Relaxed structures: ZnCdSn4O6

Hydrostatic pressure was applied to ZnCdSn4O6. The atoms and the lattice relaxed at each pressure.

ZnCdSn4O6 (Pm), unstable to distortion according to a learned potential, relaxed in PBEsol (VASP):
{"group": "Pm", "cell": {"a": 5.694, "b": 4.06, "c": 9.138, "beta": 90.43}, "sites": [["Cd", "1a", 0.2671, 0, 0.8736], ["O", "1a", 0.2956, 0, 0.6324], ["O", "1a", 0.712, 0, 0.346], ["O", "1a", 0.9206, 0, 0.9933], ["O", "1b", 0.1171, 0.5, 0.8218], ["O", "1b", 0.5241, 0.5, 0.5189], ["O", "1b", 0.8787, 0.5, 0.1694], ["Sn", "1a", 0.0308, 0, 0.22], ["Sn", "1a", 0.6635, 0, 0.5853], ["Sn", "1b", 0.154, 0.5, 0.5792], ["Sn", "1b", 0.7919, 0.5, 0.937], ["Zn", "1b", 0.6448, 0.5, 0.323]]}

ZnCdSn4O6 (Pm), at 2.5 GPa, relaxed in r2SCAN (VASP):
{"group": "Pm", "cell": {"a": 5.571, "b": 4.024, "c": 8.932, "beta": 91.16}, "sites": [["Cd", "1a", 0.2802, 0, 0.883], ["O", "1a", 0.2941, 0, 0.6345], ["O", "1a", 0.7133, 0, 0.3425], ["O", "1a", 0.9112, 0, 0.9922], ["O", "1b", 0.1152, 0.5, 0.8242], ["O", "1b", 0.5212, 0.5, 0.5175], ["O", "1b", 0.8886, 0.5, 0.1689], ["Sn", "1a", 0.0388, 0, 0.2199], ["Sn", "1a", 0.6645, 0, 0.5856], ["Sn", "1b", 0.1493, 0.5, 0.5797], ["Sn", "1b", 0.7861, 0.5, 0.9353], ["Zn", "1b", 0.6376, 0.5, 0.3167]]}

ZnCdSn4O6 (Pm), at 2.5 GPa, relaxed in PBEsol (VASP):
{"group": "Pm", "cell": {"a": 5.518, "b": 4.018, "c": 8.81, "beta": 93.54}, "sites": [["Cd", "1a", 0.2885, 0, 0.8865], ["O", "1a", 0.2943, 0, 0.6349], ["O", "1a", 0.701, 0, 0.3387], ["O", "1a", 0.92, 0, 0.9913], ["O", "1b", 0.1252, 0.5, 0.827], ["O", "1b", 0.5182, 0.5, 0.5158], ["O", "1b", 0.885, 0.5, 0.1706], ["Sn", "1a", 0.0381, 0, 0.2286], ["Sn", "1a", 0.6666, 0, 0.5864], ["Sn", "1b", 0.1456, 0.5, 0.5775], ["Sn", "1b", 0.7898, 0.5, 0.9299], ["Zn", "1b", 0.6275, 0.5, 0.3126]]}

ZnCdSn4O6 (Pm), at 5 GPa, relaxed in r2SCAN (VASP):
{"group": "Pm", "cell": {"a": 5.706, "b": 3.923, "c": 8.329, "beta": 101.77}, "sites": [["Cd", "1a", 0.3713, 0, 0.9507], ["O", "1a", 0.3597, 0, 0.6744], ["O", "1a", 0.5391, 0, 0.2158], ["O", "1a", 0.9818, 0, 0.0123], ["O", "1b", 0.214, 0.5, 0.8713], ["O", "1b", 0.507, 0.5, 0.4884], ["O", "1b", 0.832, 0.5, 0.1684], ["Sn", "1a", 0.6738, 0, 0.5873], ["Sn", "1a", 0.9515, 0, 0.2589], ["Sn", "1b", 0.1819, 0.5, 0.6009], ["Sn", "1b", 0.8631, 0.5, 0.9139], ["Zn", "1b", 0.5247, 0.5, 0.2577]]}

ZnCdSn4O6 (Pm), at 5 GPa, relaxed in PBEsol (VASP):
{"group": "Pm", "cell": {"a": 5.523, "b": 4.065, "c": 8.047, "beta": 104.05}, "sites": [["Cd", "1a", 0.3737, 0, 0.9561], ["O", "1a", 0.3492, 0, 0.6745], ["O", "1a", 0.5599, 0, 0.2376], ["O", "1a", 0.9599, 0, 0.9988], ["O", "1b", 0.2363, 0.5, 0.8974], ["O", "1b", 0.4857, 0.5, 0.4796], ["O", "1b", 0.8458, 0.5, 0.1702], ["Sn", "1a", 0.6616, 0, 0.571], ["Sn", "1a", 0.9741, 0, 0.2612], ["Sn", "1b", 0.1721, 0.5, 0.6013], ["Sn", "1b", 0.8531, 0.5, 0.9045], ["Zn", "1b", 0.5287, 0.5, 0.2477]]}
